Monoclinic RuFeTe4 from first principles

The starting structure is that of FeTe2 (Pnnm), with 1/2 of the Fe replaced by Ru in one ordered arrangement.

We optimised the atoms and lattice with plane-wave LDA in our DFT code, keeping the symmetry. We then ran TASK (GPAW) on the result. For comparison we relaxed it with the machine-learned potential MACE-MPA-0 and PBEsol (VASP).

Computing times, on virtual CPUs of a shared Intel Xeon (Granite Rapids) server
Method | k-points | One run
LDA (our DFT code) | 5×7×4 | 48 s on 1 CPU
PBEsol (VASP) | 5×7×4 | not given
TASK (GPAW) | 5×7×4 | not given
MACE-MPA-0 | n/a | under 1 s on 1 CPU
One run is the wall time to compute the 6-atom cell from scratch, at fixed geometry with those k-points, plus any analysis of its bands, orbitals and charges, which differs between methods.

The properties listed below are for a state with no moment on Fe. Spin-orbit coupling is left out of the properties listed below, though the crystal holds Te.

The crystal is monoclinic (P2/m). Its primitive cell in POSCAR format:
RuFeTe4
1.0
0 5.1981 0.0001
3.8949 0 0
0 -0.0024 -6.2354
Fe Ru Te
1 1 4
Direct
0 0 0
0.5 0.5 0.5
0.2178 0 0.3568
0.7822 0 0.6432
0.2685 0.5 0.8686
0.7315 0.5 0.1314

Fe has 6 Te at 2.50 to 2.53 Å.

Band gap (eV): LDA gives 0.00, TASK gives 0.42
Formation energy (eV/atom): LDA gives −0.321, MACE-MPA-0 gives −0.264, PBEsol gives −0.297
Volume per atom (Å³): LDA gives 21.04, MACE-MPA-0 gives 22.47, PBEsol gives 21.47
Bulk modulus (GPa): LDA gives 123, MACE-MPA-0 gives 92
Harmonic-mean electron mass (m_e): TASK gives 1.219
Harmonic-mean hole mass (m_e): TASK gives 0.40
Highest TO phonon at Γ (cm⁻¹): LDA gives 280, MACE-MPA-0 gives 241

It has no band gap in LDA.

At 0 K, LDA finds no imaginary vibration at the zone centre.